Relaxed structures: SnGe5N8

In SnGe5N8, every Sn atom was replaced by Si or Zr. Each began in the structure of SnGe5N8, and the atoms and the lattice relaxed within its symmetry.

SnGe5N8 (R-3m), relaxed in PBE (SIESTA):
{"group": "R-3m", "cell": {"a": 6.026, "c": 14.922}, "sites": [["Ge", "6c", 0, 0, 0.1218], ["Ge", "9e", 0, 0.5, 0], ["N", "6c", 0, 0, 0.2579], ["N", "18h", 0.0137, 0.5068, 0.2575], ["Sn", "3b", 0, 0, 0.5]]}

SiGe5N8 (R-3m), relaxed in PBE (SIESTA):
{"group": "R-3m", "cell": {"a": 5.869, "c": 14.341}, "sites": [["Ge", "6c", 0, 0, 0.1263], ["Ge", "9e", 0, 0.5, 0], ["N", "6c", 0, 0, 0.2593], ["N", "18h", 0.0297, 0.5148, 0.249], ["Si", "3b", 0, 0, 0.5]]}

ZrGe5N8 (R-3m), relaxed in PBE (SIESTA):
{"group": "R-3m", "cell": {"a": 6.067, "c": 14.863}, "sites": [["Ge", "6c", 0, 0, 0.1191], ["Ge", "9e", 0, 0.5, 0], ["N", "6c", 0, 0, 0.2603], ["N", "18h", 0.0099, 0.505, 0.2559], ["Zr", "3b", 0, 0, 0.5]]}
